Relaxed structures: SrSnS3

In SrSnS3, every Sn atom was replaced by Ge or Pb. Each began in the structure of SrSnS3, and the atoms and the lattice relaxed within its symmetry.

SrSnS3 (R3m), unstable to distortion according to a learned potential, relaxed in PBEsol (GPAW):
{"group": "R3m", "cell": {"a": 4.005, "c": 25.24}, "sites": [["S", "3a", 0, 0, 0.0095], ["S", "3a", 0, 0, 0.1991], ["S", "3a", 0, 0, 0.7893], ["Sn", "3a", 0, 0, 0.4072], ["Sr", "3a", 0, 0, 0.595]]}

SrGeS3 (R3m), unstable to distortion according to a learned potential, relaxed in PBEsol (GPAW):
{"group": "R3m", "cell": {"a": 3.86, "c": 24.919}, "sites": [["Ge", "3a", 0, 0, 0.5923], ["S", "3a", 0, 0, 0.2134], ["S", "3a", 0, 0, 0.8045], ["S", "3a", 0, 0, 0.9876], ["Sr", "3a", 0, 0, 0.4022]]}

SrGeS3 (R3m), held on the lattice of SrSnS3, relaxed in PBEsol (GPAW):
{"group": "R3m", "cell": {"a": 4.007, "c": 25.218}, "sites": [["Ge", "3a", 0, 0, 0.5924], ["S", "3a", 0, 0, 0.2145], ["S", "3a", 0, 0, 0.8031], ["S", "3a", 0, 0, 0.9877], ["Sr", "3a", 0, 0, 0.4023]]}
